Relaxed structures from a DFT study of Sn on Te's site in ZnTe (F-43m)

They can include metastable forms and reference structures, such as a clean host or a free molecule. Learned potentials proposed many of the starting structures, and made any amorphous part.

A periodic cell (SnTe26Zn27, charge +2), relaxed in HSE06:
54
Lattice="9.1221 0 -9.1221 0 9.1221 -9.1221 9.1221 9.1221 0" pbc="T T T"
Sn 10.838 10.146 -16.891
Te 16.751 16.762 -16.761
Te 13.724 13.687 -16.656
Zn 12.384 9.192 -14.992
Te 10.662 7.645 -13.716
Te 7.569 10.575 -13.671
Te 10.712 13.659 -13.672
Te 16.753 13.743 -13.71
Te 13.686 16.723 -13.696
Te 13.812 10.699 -13.563
Zn 6.082 6.092 -12.174
Zn 9.098 15.158 -12.176
Zn 9.158 9.119 -12.127
Zn 12.186 12.147 -12.088
Te 10.572 4.559 -10.685
Te 7.598 7.601 -10.652
Te 16.643 10.682 -10.736
Te 10.609 16.695 -10.673
Te 13.666 7.562 -10.631
Te 4.496 10.547 -10.602
Te 10.644 10.634 -10.628
Te 7.588 13.641 -10.642
Te 13.672 13.734 -10.631
Zn 15.131 12.14 -9.153
Zn 9.127 6.128 -9.12
Zn 6.122 9.097 -9.079
Zn 12.158 9.114 -9.128
Zn 9.127 12.157 -9.115
Zn 6.112 15.211 -9.139
Zn 12.128 15.211 -9.115
Te 7.567 4.55 -7.675
Te 4.535 7.61 -7.588
Te 10.639 7.599 -7.61
Te 7.614 10.63 -7.602
Te 13.657 10.634 -7.617
Te 10.633 13.681 -7.61
Zn 0.027 6.115 -6.121
Zn 6.06 6.059 -6.065
Zn 12.151 6.126 -6.096
Zn 9.117 9.109 -6.09
Zn 15.162 9.112 -6.139
Zn 6.163 12.153 -6.06
Zn 12.14 12.158 -6.104
Zn 8.78 3.381 -5.749
Te 4.54 4.521 -4.565
Te 7.611 7.554 -4.587
Te 10.63 10.629 -4.591
Zn 3.056 6.091 -3.073
Zn 12.1 9.085 -3.101
Zn 9.098 12.145 -3.121
Zn 6.047 3.041 -3.021
Zn 6.101 9.013 -3.028
Zn 3.331 3.396 -0.285
Zn 8.983 9.164 -0.205

A periodic cell (SnTe26Zn27, charge +1, net moment 1 μB), relaxed in HSE06:
54
Lattice="9.1221 0 -9.1221 0 9.1221 -9.1221 9.1221 9.1221 0" pbc="T T T"
Sn 10.857 10.367 -16.953
Te 16.73 16.727 -16.764
Te 13.721 13.702 -16.677
Zn 12.238 9.207 -15.085
Te 10.667 7.605 -13.692
Te 7.603 10.572 -13.692
Te 10.727 13.671 -13.669
Te 16.737 13.724 -13.699
Te 13.691 16.745 -13.672
Te 13.765 10.652 -13.613
Zn 6.088 6.093 -12.166
Zn 6.06 12.13 -12.151
Zn 9.124 15.176 -12.165
Zn 9.175 9.101 -12.136
Zn 12.21 12.132 -12.107
Te 10.591 4.575 -10.683
Te 16.66 10.643 -10.724
Te 7.601 13.637 -10.659
Te 10.614 16.711 -10.653
Te 7.585 7.624 -10.643
Te 13.678 7.553 -10.646
Te 4.502 10.609 -10.596
Te 10.652 10.635 -10.629
Te 13.678 13.722 -10.633
Zn 12.241 3.255 -9.198
Zn 18.15 9.179 -9.22
Zn 15.156 12.124 -9.169
Zn 3.021 6.105 -9.111
Zn 9.134 6.137 -9.142
Zn 6.083 9.122 -9.081
Zn 12.174 9.102 -9.139
Zn 9.128 12.16 -9.114
Zn 6.105 15.189 -9.138
Te 7.584 4.548 -7.683
Te 4.54 7.61 -7.578
Te 10.643 7.606 -7.605
Te 7.605 10.64 -7.595
Te 13.667 10.632 -7.62
Te 10.638 13.685 -7.608
Zn 0.016 6.118 -6.106
Zn 6.064 6.063 -6.091
Zn 12.185 6.139 -6.093
Zn 9.114 9.117 -6.081
Zn 15.18 9.099 -6.145
Zn 6.122 12.159 -6.054
Zn 12.144 12.157 -6.1
Zn 8.807 3.389 -5.76
Te 4.564 4.514 -4.574
Te 7.614 7.548 -4.586
Te 10.629 10.637 -4.574
Zn 3.052 6.065 -3.07
Zn 12.118 9.115 -3.054
Zn 9.094 12.154 -3.083
Zn 6.089 9.035 -3.047

A periodic cell (SnTe26Zn27, net moment 2 μB), relaxed in HSE06:
54
Lattice="9.1221 0 -9.1221 0 9.1221 -9.1221 9.1221 9.1221 0" pbc="T T T"
Te 16.73 16.733 -16.754
Sn 10.628 10.569 -16.741
Te 13.692 13.676 -16.705
Zn 9.127 6.117 -15.217
Zn 12.208 9.241 -15.146
Zn 9.103 12.196 -15.144
Te 10.662 7.615 -13.695
Te 7.598 10.606 -13.678
Te 10.666 13.679 -13.669
Te 16.737 13.706 -13.693
Te 13.685 16.717 -13.686
Te 13.744 10.664 -13.623
Zn 6.083 6.085 -12.162
Zn 12.156 6.083 -12.169
Zn 9.14 9.108 -12.152
Zn 9.129 15.204 -12.158
Zn 12.182 12.169 -12.139
Te 4.566 10.605 -10.651
Te 16.666 10.651 -10.702
Te 10.626 4.544 -10.647
Te 7.604 7.592 -10.639
Te 13.674 7.576 -10.637
Te 10.644 10.638 -10.638
Te 7.604 13.672 -10.641
Te 13.678 13.706 -10.629
Te 10.619 16.727 -10.645
Zn 9.088 0.099 -9.175
Zn 3.031 6.116 -9.118
Zn 9.126 6.084 -9.118
Zn 6.09 9.11 -9.103
Zn 12.167 9.123 -9.124
Zn 9.131 12.168 -9.116
Zn 15.193 12.162 -9.138
Zn 6.089 15.205 -9.115
Te 7.606 4.54 -7.614
Te 4.545 7.62 -7.58
Te 10.643 7.596 -7.603
Te 7.607 10.64 -7.602
Te 13.681 10.637 -7.605
Te 10.643 13.691 -7.603
Zn 6.076 6.084 -6.09
Zn 12.164 6.09 -6.081
Zn 9.122 9.123 -6.081
Zn 15.202 9.106 -6.104
Zn 6.103 12.169 -6.066
Zn 12.157 12.164 -6.091
Te 4.555 4.552 -4.569
Te 7.608 7.577 -4.572
Te 10.641 10.638 -4.567
Zn 9.105 12.161 -3.057
Zn 6.082 3.058 -3.042
Zn 6.082 9.08 -3.042
Zn 12.143 9.104 -3.049
Zn 3.094 3.078 -0.035

A periodic cell (SnTe26Zn27, charge -2), relaxed in HSE06:
54
Lattice="9.1221 0 -9.1221 0 9.1221 -9.1221 9.1221 9.1221 0" pbc="T T T"
Zn 12.099 12.087 -18.182
Zn 15.21 15.223 -18.21
Zn 9.229 9.211 -18.139
Te 13.692 13.69 -16.756
Sn 10.648 10.686 -16.716
Te 16.721 16.723 -16.73
Zn 12.068 9.201 -15.303
Zn 9.175 12.081 -15.27
Zn 9.108 6.112 -15.187
Zn 6.102 9.113 -15.192
Zn 15.161 12.169 -15.202
Zn 12.159 15.163 -15.208
Te 10.65 7.597 -13.677
Te 7.579 10.645 -13.663
Te 13.675 10.61 -13.696
Te 10.61 13.685 -13.683
Te 16.723 13.66 -13.686
Te 13.673 16.702 -13.693
Zn 12.135 6.102 -12.161
Zn 9.115 9.117 -12.184
Zn 15.21 9.19 -12.16
Zn 6.083 12.161 -12.159
Zn 12.165 12.168 -12.211
Zn 9.164 15.22 -12.162
Zn 15.203 15.195 -12.166
Zn 9.12 3.049 -12.121
Zn 3.054 9.113 -12.14
Te 10.669 4.571 -10.651
Te 13.696 7.606 -10.651
Te 4.581 10.647 -10.662
Te 7.608 7.583 -10.641
Te 10.639 10.642 -10.65
Te 16.738 10.617 -10.629
Te 7.602 13.699 -10.646
Te 13.68 13.659 -10.649
Te 10.636 16.721 -10.647
Zn 6.122 3.051 -9.128
Zn 9.125 6.05 -9.121
Zn 3.059 6.112 -9.139
Zn 6.064 9.116 -9.134
Zn 12.173 9.128 -9.129
Zn 9.12 12.179 -9.125
Te 7.592 4.571 -7.579
Te 4.572 7.595 -7.596
Te 10.644 7.598 -7.604
Te 7.597 10.64 -7.607
Te 13.691 10.642 -7.599
Te 10.645 13.694 -7.602
Zn 3.047 3.057 -6.076
Zn 6.085 6.101 -6.108
Zn 9.119 9.126 -6.073
Te 4.565 4.576 -4.557
Te 10.649 10.642 -4.554
Te 7.597 7.605 -4.55

A periodic cell (SnTe26Zn27, charge -1, net moment 1 μB), relaxed in HSE06:
54
Lattice="9.1221 0 -9.1221 0 9.1221 -9.1221 9.1221 9.1221 0" pbc="T T T"
Zn 9.173 9.157 -18.184
Sn 10.658 10.579 -16.733
Te 13.7 13.707 -16.711
Te 16.711 16.699 -16.733
Zn 9.109 6.093 -15.193
Zn 6.101 9.117 -15.213
Zn 12.088 9.157 -15.226
Zn 15.178 12.153 -15.189
Zn 12.18 15.224 -15.196
Te 10.644 7.567 -13.66
Te 13.687 10.604 -13.682
Te 7.642 10.656 -13.725
Te 10.671 13.697 -13.673
Te 16.714 13.667 -13.681
Te 13.687 16.745 -13.67
Zn 9.128 9.119 -12.178
Zn 15.212 9.153 -12.164
Zn 6.083 12.141 -12.159
Zn 12.187 12.147 -12.182
Zn 9.143 15.208 -12.166
Zn 15.201 15.201 -12.164
Zn 3.038 9.132 -12.128
Zn 18.226 12.155 -12.143
Te 10.618 4.594 -10.67
Te 13.696 7.593 -10.65
Te 7.604 13.674 -10.654
Te 10.634 16.704 -10.651
Te 7.577 7.626 -10.649
Te 10.641 10.639 -10.646
Te 16.727 10.607 -10.645
Te 4.509 10.684 -10.592
Te 13.683 13.67 -10.645
Zn 3.054 6.102 -9.129
Zn 9.11 6.109 -9.141
Zn 6.044 9.135 -9.112
Zn 12.172 9.123 -9.131
Zn 15.224 12.149 -9.147
Zn 9.125 12.172 -9.119
Zn 6.088 15.206 -9.118
Zn 12.042 3.138 -9.019
Te 7.594 4.573 -7.631
Te 4.565 7.589 -7.583
Te 10.642 7.606 -7.604
Te 7.598 10.641 -7.603
Te 13.686 10.639 -7.603
Te 10.644 13.686 -7.602
Zn 3.042 3.05 -6.081
Zn 9.197 3.112 -6.148
Zn 6.09 6.088 -6.097
Zn 9.119 9.129 -6.074
Te 4.576 4.551 -4.561
Te 7.603 7.59 -4.559
Te 10.646 10.642 -4.557
Zn 3.046 6.084 -3.042

A periodic cell (SnTe26Zn27), relaxed in HSE06:
54
Lattice="9.1221 0 -9.1221 0 9.1221 -9.1221 9.1221 9.1221 0" pbc="T T T"
Sn 10.676 10.457 -16.758
Te 13.71 13.725 -16.67
Te 16.715 16.679 -16.741
Zn 12.13 9.111 -15.175
Zn 15.192 12.141 -15.173
Zn 18.239 15.199 -15.2
Te 7.73 10.671 -13.808
Te 10.649 7.541 -13.655
Te 13.703 10.591 -13.67
Te 10.732 13.722 -13.652
Te 16.711 13.678 -13.682
Te 13.716 16.795 -13.652
Zn 6.083 6.089 -12.166
Zn 9.156 9.127 -12.189
Zn 6.081 12.124 -12.155
Zn 12.215 12.128 -12.158
Zn 18.207 12.14 -12.165
Zn 9.116 15.189 -12.163
Te 10.57 4.615 -10.689
Te 7.556 7.676 -10.671
Te 16.714 10.592 -10.666
Te 7.606 13.633 -10.651
Te 10.639 16.675 -10.662
Te 13.691 7.573 -10.644
Te 10.655 10.635 -10.646
Te 13.695 13.68 -10.646
Te 4.421 10.699 -10.506
Zn 9.09 6.17 -9.167
Zn 15.21 12.125 -9.167
Zn 3.051 6.081 -9.122
Zn 6.033 9.145 -9.089
Zn 12.174 9.112 -9.132
Zn 9.137 12.149 -9.108
Zn 6.092 15.189 -9.137
Zn 9.134 18.229 -9.128
Zn 11.982 3.292 -8.973
Te 7.587 4.587 -7.682
Te 4.568 7.567 -7.58
Te 10.643 7.605 -7.605
Te 7.595 10.638 -7.592
Te 13.689 10.633 -7.615
Te 10.646 13.673 -7.602
Zn 9.226 3.289 -6.154
Zn 6.119 0.005 -6.119
Zn 6.086 6.066 -6.075
Zn 12.209 6.165 -6.058
Zn 9.12 9.12 -6.077
Zn 12.155 12.147 -6.092
Te 4.575 4.509 -4.563
Te 7.609 7.571 -4.569
Te 10.635 10.635 -4.556
Zn 3.019 0.019 -2.999
Zn 3.07 6.065 -3.044
Zn 6.088 9.107 -3.045

A periodic cell (SnTe26Zn27, charge +1, net moment 3 μB), relaxed in HSE06:
54
Lattice="9.1221 0 -9.1221 0 9.1221 -9.1221 9.1221 9.1221 0" pbc="T T T"
Sn 10.646 10.678 -16.724
Te 13.698 13.691 -16.71
Te 16.721 16.716 -16.7
Te 10.614 7.593 -13.685
Te 7.586 10.614 -13.674
Te 13.692 10.662 -13.679
Te 10.66 13.691 -13.671
Te 16.718 13.681 -13.685
Te 13.682 16.713 -13.687
Zn 6.081 6.087 -12.168
Zn 9.125 9.129 -12.138
Zn 12.161 12.163 -12.146
Te 10.62 4.567 -10.664
Te 4.572 10.614 -10.661
Te 16.716 10.663 -10.656
Te 13.685 13.682 -10.652
Te 7.598 7.593 -10.65
Te 13.681 7.603 -10.646
Te 10.645 10.638 -10.64
Te 7.612 13.678 -10.638
Te 10.67 16.719 -10.648
Zn 9.124 6.102 -9.125
Zn 6.109 9.13 -9.124
Zn 12.158 9.121 -9.123
Zn 9.127 12.157 -9.12
Zn 15.18 12.161 -9.127
Zn 12.159 15.18 -9.124
Te 7.584 4.567 -7.629
Te 4.562 7.593 -7.635
Te 10.641 7.597 -7.607
Te 7.608 10.638 -7.604
Te 13.674 10.635 -7.611
Te 10.642 13.671 -7.607
Zn 6.075 6.095 -6.066
Zn 12.159 6.1 -6.088
Zn 9.125 9.122 -6.091
Zn 15.175 9.128 -6.088
Zn 6.102 12.163 -6.088
Zn 12.158 12.156 -6.092
Zn 9.126 15.179 -6.088
Zn 9.029 3.136 -5.992
Zn 3.13 9.042 -5.995
Te 4.551 4.555 -4.577
Te 7.604 7.602 -4.568
Te 10.637 10.636 -4.575
Zn 3.06 6.094 -3.051
Zn 12.16 9.129 -3.074
Zn 9.123 12.162 -3.069
Zn 6.081 3.081 -3.043
Zn 9.107 6.097 -3.035
Zn 6.083 9.115 -3.044
Zn 3.132 3.135 -0.096
Zn 9.033 9.041 -0.092
Zn 6.09 6.096 -0.023

A periodic cell (SnTe26Zn27, charge +2), relaxed in DD-RSH-CAM:
54
Lattice="9.1221 0 -9.1221 0 9.1221 -9.1221 9.1221 9.1221 0" pbc="T T T"
Sn 10.871 10.141 -16.905
Te 16.764 16.777 -16.769
Te 13.732 13.696 -16.636
Zn 12.41 9.229 -14.965
Te 10.67 7.664 -13.733
Te 7.566 10.563 -13.668
Te 10.722 13.64 -13.686
Te 16.758 13.767 -13.71
Te 13.691 16.73 -13.691
Te 13.848 10.727 -13.529
Zn 6.081 6.096 -12.171
Zn 9.102 15.128 -12.187
Zn 9.163 9.116 -12.13
Zn 6.027 12.118 -12.128
Zn 12.186 12.153 -12.074
Te 16.631 10.701 -10.751
Te 10.554 4.569 -10.691
Te 7.593 7.61 -10.654
Te 10.593 16.684 -10.68
Te 13.662 7.546 -10.629
Te 4.459 10.53 -10.568
Te 10.644 10.635 -10.625
Te 7.575 13.626 -10.649
Te 13.672 13.748 -10.628
Zn 15.121 12.141 -9.154
Zn 9.12 6.136 -9.118
Zn 6.118 9.091 -9.068
Zn 12.162 9.11 -9.133
Zn 9.122 12.158 -9.118
Zn 6.119 15.205 -9.123
Zn 12.118 15.217 -9.112
Te 7.571 4.542 -7.684
Te 4.518 7.617 -7.579
Te 10.639 7.604 -7.609
Te 7.616 10.628 -7.601
Te 13.653 10.634 -7.618
Te 10.634 13.675 -7.611
Zn 6.051 6.042 -6.079
Zn 0.037 6.128 -6.132
Zn 12.149 6.137 -6.088
Zn 9.111 9.103 -6.085
Zn 15.164 9.109 -6.146
Zn 6.182 12.158 -6.056
Zn 12.143 12.156 -6.1
Zn 8.789 3.355 -5.766
Te 4.542 4.511 -4.555
Te 7.61 7.534 -4.593
Te 10.627 10.627 -4.594
Zn 3.034 6.087 -3.083
Zn 12.089 9.076 -3.099
Zn 9.095 12.147 -3.136
Zn 6.107 8.985 -3.021
Zn 3.348 3.448 -0.301
Zn 8.983 9.184 -0.223

A periodic cell (SnTe26Zn27, charge +1, net moment 1 μB), relaxed in DD-RSH-CAM:
54
Lattice="9.1221 0 -9.1221 0 9.1221 -9.1221 9.1221 9.1221 0" pbc="T T T"
Sn 10.841 10.388 -16.942
Te 16.73 16.725 -16.776
Te 13.729 13.711 -16.662
Zn 12.241 9.233 -15.06
Te 10.676 7.604 -13.69
Te 7.621 10.564 -13.71
Te 10.752 13.665 -13.674
Te 16.743 13.742 -13.703
Te 13.695 16.767 -13.66
Te 13.786 10.66 -13.592
Zn 6.088 6.096 -12.166
Zn 6.058 12.09 -12.152
Zn 9.133 15.152 -12.172
Zn 9.18 9.097 -12.139
Zn 12.222 12.133 -12.091
Te 10.577 4.583 -10.69
Te 16.642 10.647 -10.745
Te 7.598 13.618 -10.673
Te 10.597 16.712 -10.651
Te 13.675 7.536 -10.644
Te 7.572 7.644 -10.643
Te 4.474 10.619 -10.569
Te 10.655 10.634 -10.629
Te 13.675 13.743 -10.621
Zn 12.217 3.286 -9.172
Zn 9.125 6.153 -9.151
Zn 18.132 9.194 -9.233
Zn 15.147 12.122 -9.177
Zn 3.01 6.122 -9.101
Zn 6.066 9.127 -9.07
Zn 12.176 9.097 -9.143
Zn 9.127 12.158 -9.114
Zn 6.112 15.171 -9.144
Te 7.594 4.538 -7.702
Te 4.529 7.62 -7.559
Te 10.643 7.607 -7.604
Te 7.604 10.64 -7.592
Te 13.665 10.631 -7.622
Te 10.637 13.683 -7.608
Zn 15.186 9.097 -6.154
Zn 6.066 6.042 -6.107
Zn 0.024 6.13 -6.114
Zn 12.196 6.159 -6.084
Zn 9.111 9.113 -6.079
Zn 12.143 12.154 -6.1
Zn 6.131 12.161 -6.048
Zn 8.847 3.372 -5.79
Te 4.575 4.496 -4.574
Te 7.62 7.524 -4.596
Te 10.626 10.636 -4.574
Zn 3.056 6.047 -3.078
Zn 6.093 8.997 -3.053
Zn 9.088 12.154 -3.092
Zn 12.108 9.119 -3.039

A periodic cell (SnTe26Zn27, net moment 2 μB), relaxed in DD-RSH-CAM:
54
Lattice="9.1221 0 -9.1221 0 9.1221 -9.1221 9.1221 9.1221 0" pbc="T T T"
Te 16.733 16.734 -16.756
Sn 10.627 10.568 -16.743
Te 13.693 13.678 -16.704
Zn 9.129 6.117 -15.218
Zn 12.217 9.243 -15.136
Zn 9.103 12.197 -15.14
Te 10.664 7.616 -13.698
Te 7.596 10.605 -13.677
Te 10.668 13.681 -13.668
Te 16.738 13.709 -13.694
Te 13.686 16.719 -13.686
Te 13.753 10.67 -13.614
Zn 6.083 6.084 -12.163
Zn 9.141 9.107 -12.153
Zn 9.129 15.202 -12.158
Zn 12.181 12.169 -12.137
Te 4.567 10.604 -10.652
Te 16.657 10.657 -10.711
Te 10.625 4.545 -10.647
Te 7.604 7.593 -10.639
Te 13.671 7.573 -10.635
Te 10.643 10.639 -10.638
Te 7.604 13.673 -10.641
Te 13.678 13.708 -10.627
Te 10.618 16.727 -10.643
Zn 18.199 9.219 -9.187
Zn 3.03 6.116 -9.116
Zn 9.126 6.084 -9.118
Zn 6.089 9.108 -9.102
Zn 12.167 9.123 -9.124
Zn 9.131 12.168 -9.116
Zn 15.192 12.162 -9.137
Zn 6.09 15.204 -9.115
Te 7.606 4.539 -7.613
Te 4.541 7.622 -7.577
Te 10.643 7.599 -7.604
Te 7.607 10.641 -7.603
Te 13.681 10.638 -7.604
Te 10.643 13.691 -7.603
Zn 6.075 6.082 -6.092
Zn 12.164 6.091 -6.082
Zn 9.122 9.123 -6.082
Zn 15.202 9.104 -6.105
Zn 6.105 12.17 -6.066
Zn 12.156 12.164 -6.091
Te 4.555 4.553 -4.569
Te 7.611 7.574 -4.575
Te 10.642 10.639 -4.567
Zn 9.105 12.161 -3.059
Zn 6.082 3.057 -3.042
Zn 3.032 6.082 -3.048
Zn 6.082 9.07 -3.042
Zn 12.142 9.103 -3.049
Zn 3.097 3.079 -0.037

A periodic cell (SnTe26Zn27, charge -2), relaxed in DD-RSH-CAM:
54
Lattice="9.1221 0 -9.1221 0 9.1221 -9.1221 9.1221 9.1221 0" pbc="T T T"
Zn 12.104 12.088 -18.188
Zn 15.21 15.224 -18.214
Zn 9.229 9.208 -18.138
Te 13.693 13.691 -16.76
Sn 10.649 10.69 -16.715
Te 16.721 16.723 -16.734
Zn 12.068 9.196 -15.303
Zn 9.168 12.082 -15.265
Zn 9.109 6.114 -15.188
Zn 6.103 9.113 -15.193
Zn 15.158 12.167 -15.203
Zn 12.158 15.159 -15.21
Te 10.653 7.597 -13.677
Te 7.575 10.646 -13.658
Te 13.674 10.605 -13.697
Te 10.606 13.685 -13.683
Te 16.724 13.658 -13.687
Te 13.671 16.703 -13.695
Zn 12.139 6.102 -12.161
Zn 9.116 9.117 -12.185
Zn 15.21 9.188 -12.16
Zn 12.164 12.166 -12.215
Zn 9.161 15.22 -12.162
Zn 15.203 15.193 -12.166
Zn 9.121 3.047 -12.118
Zn 3.053 9.113 -12.139
Te 10.673 4.572 -10.653
Te 13.698 7.607 -10.652
Te 4.585 10.649 -10.666
Te 7.609 7.584 -10.64
Te 10.64 10.644 -10.649
Te 16.739 10.612 -10.627
Te 7.603 13.701 -10.646
Te 13.678 13.658 -10.648
Te 10.633 16.722 -10.646
Zn 6.125 3.049 -9.128
Zn 9.126 6.047 -9.12
Zn 3.058 6.113 -9.138
Zn 6.063 9.116 -9.133
Zn 12.174 9.127 -9.13
Zn 9.121 12.18 -9.125
Te 7.59 4.573 -7.576
Te 4.573 7.594 -7.593
Te 10.644 7.599 -7.604
Te 7.598 10.642 -7.606
Te 13.691 10.644 -7.599
Te 10.645 13.696 -7.602
Zn 3.047 3.057 -6.076
Zn 6.086 6.101 -6.103
Zn 9.118 9.126 -6.072
Te 4.565 4.578 -4.557
Te 10.648 10.643 -4.554
Te 7.596 7.606 -4.547
Zn 6.083 3.046 -3.037

A periodic cell (SnTe26Zn27, charge -1, net moment 1 μB), relaxed in DD-RSH-CAM:
54
Lattice="9.1221 0 -9.1221 0 9.1221 -9.1221 9.1221 9.1221 0" pbc="T T T"
Zn 9.167 9.149 -18.189
Sn 10.659 10.575 -16.733
Te 13.706 13.71 -16.711
Te 16.708 16.697 -16.733
Zn 9.109 6.092 -15.193
Zn 6.101 9.119 -15.212
Zn 12.093 9.147 -15.219
Zn 15.177 12.15 -15.189
Zn 12.181 15.223 -15.196
Te 10.642 7.564 -13.656
Te 13.689 10.602 -13.681
Te 7.646 10.663 -13.729
Te 10.671 13.7 -13.67
Te 16.715 13.666 -13.683
Te 13.687 16.748 -13.669
Zn 9.127 9.12 -12.179
Zn 15.213 9.148 -12.165
Zn 6.083 12.136 -12.158
Zn 12.187 12.146 -12.183
Zn 9.14 15.206 -12.166
Zn 15.201 15.2 -12.165
Zn 3.038 9.134 -12.125
Zn 18.226 12.152 -12.143
Te 10.617 4.599 -10.676
Te 7.603 13.671 -10.656
Te 10.634 16.703 -10.653
Te 7.575 7.629 -10.649
Te 13.696 7.595 -10.65
Te 10.64 10.64 -10.645
Te 16.726 10.605 -10.646
Te 4.503 10.694 -10.585
Te 13.682 13.67 -10.644
Zn 3.054 6.103 -9.128
Zn 9.109 6.109 -9.141
Zn 6.041 9.137 -9.112
Zn 12.172 9.123 -9.131
Zn 15.224 12.147 -9.147
Zn 9.125 12.172 -9.119
Zn 6.09 15.204 -9.123
Zn 12.039 3.148 -9.018
Te 7.591 4.575 -7.631
Te 4.566 7.589 -7.582
Te 10.642 7.607 -7.604
Te 7.598 10.641 -7.604
Te 13.685 10.641 -7.603
Te 10.645 13.688 -7.602
Zn 9.201 3.117 -6.151
Zn 3.042 3.05 -6.081
Zn 6.09 6.087 -6.094
Zn 9.119 9.129 -6.074
Te 4.579 4.548 -4.561
Te 7.604 7.591 -4.559
Te 10.647 10.642 -4.557
Zn 3.053 6.083 -3.043

A periodic cell (SnTe26Zn27), relaxed in DD-RSH-CAM:
54
Lattice="9.1221 0 -9.1221 0 9.1221 -9.1221 9.1221 9.1221 0" pbc="T T T"
Sn 10.678 10.371 -16.764
Te 16.708 16.662 -16.758
Te 13.698 13.741 -16.642
Zn 15.188 12.136 -15.171
Zn 12.166 9.079 -15.148
Te 7.79 10.715 -13.865
Te 13.707 10.584 -13.663
Te 10.771 13.734 -13.664
Te 16.706 13.687 -13.683
Te 10.661 7.522 -13.646
Te 13.746 16.867 -13.623
Zn 6.085 6.103 -12.165
Zn 9.163 9.149 -12.223
Zn 6.075 12.046 -12.15
Zn 12.222 12.123 -12.153
Zn 18.202 12.139 -12.167
Zn 9.112 15.145 -12.177
Zn 3.012 9.166 -12.083
Te 10.538 4.631 -10.677
Te 7.527 7.748 -10.695
Te 10.658 10.634 -10.65
Te 16.708 10.586 -10.675
Te 7.591 13.6 -10.667
Te 10.625 16.65 -10.678
Te 13.689 7.558 -10.643
Te 13.7 13.691 -10.645
Te 4.352 10.744 -10.434
Zn 9.059 6.232 -9.197
Zn 15.211 12.12 -9.17
Zn 3.045 6.083 -9.114
Zn 12.177 9.111 -9.134
Zn 5.992 9.169 -9.078
Zn 9.133 12.142 -9.112
Zn 6.086 15.152 -9.147
Zn 11.878 3.348 -8.868
Te 7.6 4.602 -7.714
Te 4.581 7.543 -7.563
Te 10.643 7.612 -7.604
Te 7.589 10.638 -7.589
Te 13.695 10.633 -7.618
Te 10.645 13.664 -7.602
Zn 9.308 3.339 -6.237
Zn 6.158 0.03 -6.127
Zn 6.098 6.024 -6.073
Zn 9.116 9.12 -6.074
Zn 12.156 12.14 -6.09
Zn 9.122 15.198 -6.086
Zn 12.245 6.229 -6.026
Te 4.59 4.474 -4.551
Te 7.614 7.551 -4.573
Te 10.631 10.636 -4.551
Zn 3.081 6.026 -3.039
Zn 6.09 9.074 -3.049
Zn 9.103 9.075 -0.046

A periodic cell (SnTe26Zn27, charge +1, net moment 3 μB), relaxed in DD-RSH-CAM:
54
Lattice="9.1221 0 -9.1221 0 9.1221 -9.1221 9.1221 9.1221 0" pbc="T T T"
Sn 10.646 10.679 -16.724
Te 13.699 13.692 -16.707
Te 16.721 16.717 -16.697
Te 10.611 7.593 -13.685
Te 7.585 10.611 -13.673
Te 13.692 10.665 -13.679
Te 10.663 13.692 -13.67
Te 16.717 13.683 -13.685
Te 13.683 16.713 -13.687
Zn 6.081 6.087 -12.168
Zn 9.125 9.128 -12.136
Zn 12.162 12.162 -12.144
Te 10.617 4.568 -10.665
Te 4.574 10.611 -10.663
Te 16.716 10.665 -10.656
Te 13.686 13.684 -10.653
Te 7.598 7.592 -10.65
Te 13.681 7.603 -10.646
Te 10.646 10.639 -10.639
Te 7.613 13.679 -10.637
Te 10.673 16.719 -10.648
Zn 9.124 6.103 -9.125
Zn 6.111 9.129 -9.123
Zn 12.158 9.12 -9.123
Zn 9.127 12.156 -9.12
Zn 15.178 12.16 -9.128
Zn 12.159 15.177 -9.124
Te 7.583 4.568 -7.632
Te 4.562 7.594 -7.638
Te 10.641 7.598 -7.607
Te 7.608 10.638 -7.603
Te 13.673 10.636 -7.612
Te 10.642 13.67 -7.607
Zn 6.074 6.094 -6.067
Zn 12.159 6.101 -6.088
Zn 9.125 9.121 -6.091
Zn 15.173 9.127 -6.088
Zn 6.104 12.162 -6.087
Zn 12.158 12.155 -6.092
Zn 9.126 15.176 -6.089
Zn 9.023 3.14 -5.987
Zn 3.132 9.038 -5.993
Te 4.55 4.555 -4.577
Te 7.604 7.603 -4.567
Te 10.637 10.636 -4.576
Zn 3.058 6.093 -3.052
Zn 12.159 9.128 -3.076
Zn 9.122 12.161 -3.071
Zn 6.082 3.081 -3.043
Zn 9.108 6.097 -3.035
Zn 6.083 9.117 -3.044
Zn 3.137 3.139 -0.102
Zn 9.031 9.039 -0.094
Zn 6.09 6.095 -0.022

A periodic cell (SnTe26Zn27, charge -1, net moment 1 μB), relaxed in HSE06:
54
Lattice="9.1221 0 -9.1221 0 9.1221 -9.1221 9.1221 9.1221 0" pbc="T T T"
Zn 9.146 9.171 -18.19
Sn 10.682 10.573 -16.775
Te 13.697 13.694 -16.738
Te 16.705 16.698 -16.741
Zn 9.106 6.105 -15.196
Zn 12.033 9.213 -15.169
Zn 9.184 12.186 -15.188
Zn 15.175 12.163 -15.197
Zn 12.188 15.203 -15.216
Zn 15.206 18.22 -15.222
Te 7.634 10.601 -13.702
Te 13.689 10.621 -13.665
Te 10.686 13.679 -13.668
Te 16.709 13.667 -13.682
Te 13.678 16.726 -13.667
Te 10.63 7.568 -13.642
Zn 6.083 6.081 -12.156
Zn 15.212 9.146 -12.172
Zn 6.091 12.147 -12.175
Zn 18.231 12.162 -12.153
Zn 9.145 15.207 -12.174
Zn 3.035 9.126 -12.138
Zn 9.123 9.09 -12.128
Zn 12.206 12.161 -12.144
Te 10.636 4.588 -10.683
Te 13.696 7.591 -10.653
Te 16.721 10.614 -10.655
Te 7.607 13.67 -10.663
Te 10.622 16.713 -10.651
Te 7.571 7.599 -10.605
Te 10.641 10.637 -10.631
Te 4.529 10.675 -10.617
Te 13.69 13.686 -10.611
Zn 6.114 3.032 -9.134
Zn 3.051 6.136 -9.11
Zn 9.127 6.068 -9.126
Zn 6.033 9.129 -9.097
Zn 12.174 9.117 -9.126
Zn 9.123 12.176 -9.115
Zn 6.087 15.201 -9.126
Zn 12.044 3.105 -9.049
Te 7.627 4.533 -7.599
Te 10.643 7.592 -7.6
Te 7.596 10.64 -7.603
Te 13.686 10.635 -7.6
Te 10.64 13.696 -7.601
Te 4.543 7.617 -7.549
Zn 3.038 3.052 -6.087
Zn 6.09 6.087 -6.127
Zn 9.118 9.126 -6.079
Te 4.584 4.547 -4.575
Te 7.601 7.58 -4.566
Te 10.646 10.636 -4.564
Zn 3.052 6.082 -3.054
